Magnetic moments of Gd5Pd2In4 (Pbam)

The starting structure is that of Ho5Pd2In4 (Pbam), with Ho replaced by Gd.

VASP relaxed the atoms and the lattice in PBE+U, with PBE PAW potentials (Pd, In_d, Gd), a 520 eV cutoff, Gaussian smearing of 0.1 eV, U = 6 eV on Gd f and 3×2×7 k-points along the computed cell's own vectors. The spins are collinear and spin–orbit coupling is left out, so no moment has an orbital part. An atom's moment is the part within a sphere round it, so the atoms' moments needn't add up to the cell's. In a test, a search of spin orders like the one below ended with antiparallel spins for three in four known antiferromagnets, and with parallel ones for seven in eight ferromagnets.

Computing times, on virtual CPUs of a shared server
Method | k-points | Work | Runs | Total CPU time
PBE+U (VASP) | 3×2×7 | 1 cell of 22 atoms, relaxed | 5 | 75 h
A total includes any relaxation, mostly from another method's geometry, and further runs for band edges, spin states, other properties or references, whose cells and meshes can differ.

The PBE+U formation energy is against the pure elements, each relaxed by the same method, and has no fitted corrections. In a test on known compounds, such values lay typically 0.05 eV per atom from measured enthalpies, and over 0.18 in one case of ten. It doesn't show whether the crystal is stable against other compounds.

Property | Method and value
Net spin moment of the 22-atom cell | PBE+U gives 74.16 μB
Formation energy | PBE+U gives −0.655 eV/atom
Volume | PBE+U gives 25.45 Å³ per atom

In PBE+U the state given has parallel spins, and no gap or one of under 0.1 eV. Its spins started with sizes of 7 μB on Gd. The crystal was first relaxed from a start with parallel spins, and two other patterns of signs were then tried at that geometry. The first state is the one given. The nearest other had antiparallel spins that don't cancel, with a net moment of 59.54 μB for this cell, and lay within 1 meV per atom of Gd of it, above or below. So small a difference leaves the true order open. The relaxation kept the symmetry of the atoms and their starting spins. Any distortions of under 0.02 Å were then averaged out.

The crystal is orthorhombic, Pbam (No. 55), with a = 8.121 Å, b = 18.507 Å, c = 3.725 Å. These and the sites are of the conventional cell, and the computed one has 22 atoms.

Element | Site | Position | Spin moment in PBE+U (μB)
Pd | 4h | 0.0295, 0.3045, 1/2 | −0.03
In | 4h | 0.2933, 0.0693, 1/2 | −0.02
In | 4h | 0.4306, 0.3493, 1/2 | −0.01
Gd | 2a | 0, 0, 0 | 7.08
Gd | 4g | 0.2474, 0.2206, 0 | 6.93
Gd | 4g | 0.1249, 0.4182, 0 | 7.02